Computed properties of Hf2FeIr3 (Cmmm)

This crystal was derived from V2FeIr3 (Cmmm) by replacing V by Hf.

r2SCAN: meta-GGA DFT (our DFT code), gave the structure
PBEsol: plane-wave DFT (our DFT code), relaxed for itself
PBEsol+SOC: plane-wave DFT (VASP), at the r2SCAN geometry

Computing times, on virtual CPUs of a shared AMD EPYC server
Method | k-points | One run
r2SCAN (our DFT code) | 11×11×11 | 4.3 min on 2 CPUs
PBEsol (our DFT code) | 11×11×11 | 2.5 min on 2 CPUs
PBEsol+SOC (VASP) | 11×11×11 | not given
TM (VASP) | 11×11×11 | not given
r2SCAN+rVV10 (our DFT code) | 11×11×11 | 78 s on 4 CPUs
PBEsol+DMFT (w2dynamics) | 10×10×10 | not given
One run is the wall time to compute the 6-atom cell from scratch, at fixed geometry with those k-points, plus any analysis of its bands, orbitals and charges, which differs between methods. DMFT's k-points and times are for primitive cells, which can have fewer atoms, and one run covers its bands and all the iterations of its loop.

r2SCAN tends to overstate a metal's moments. Bulk Hf2FeIr3 was computed with parallel spins. At its relaxed geometry under PBEsol, the lower of two antiparallel starts ends within 15 meV per magnetic atom, so the true order is left open. That test may not hold for r2SCAN, which finds much larger moments.

Property | r2SCAN | PBEsol | PBEsol+SOC
Formation energy (eV/atom) | −0.779 | −0.681 | n/a
Spin moment per atom (μB) | 0.49 | 0.35 | 0.43
Volume per atom (Å³) | 15.85 | 15.36 | n/a
Bulk modulus (GPa) | 226 | 232 | n/a

It has no band gap in r2SCAN. The hybrid HSE06 in our DFT code has no result, as its electronic state failed the program's own checks. The hybrid HSE12 in our DFT code has no result, as its electronic state failed the program's own checks. Dynamical mean-field theory (PBEsol+DMFT in w2dynamics; U = 6.6 eV and J = 0.82 eV on Fe d) describes the paramagnet at 600 K. Such results depend on U and J. The paramagnet is a bad metal, in which d electrons of Fe scatter too strongly to form quasiparticles, so it has no mass enhancement. It has unscreened d moments of up to 2.3 μB.

At 0 K, PBEsol finds no imaginary vibration at the zone centre, though the machine-learned potential PET-OMat-S finds a vibration that is very soft or unstable.

The crystal is orthorhombic (Cmmm). Its primitive cell in extended XYZ format, in Å:
6
Lattice="2.0683 -6.3048 0 2.0683 6.3048 0 0 0 3.6464" pbc="T T T"
Hf 2.068 -1.966 0
Hf 2.068 1.966 0
Fe 0 0 0
Ir 2.068 0 1.823
Ir 2.068 -4.232 1.823
Ir 2.068 4.232 1.823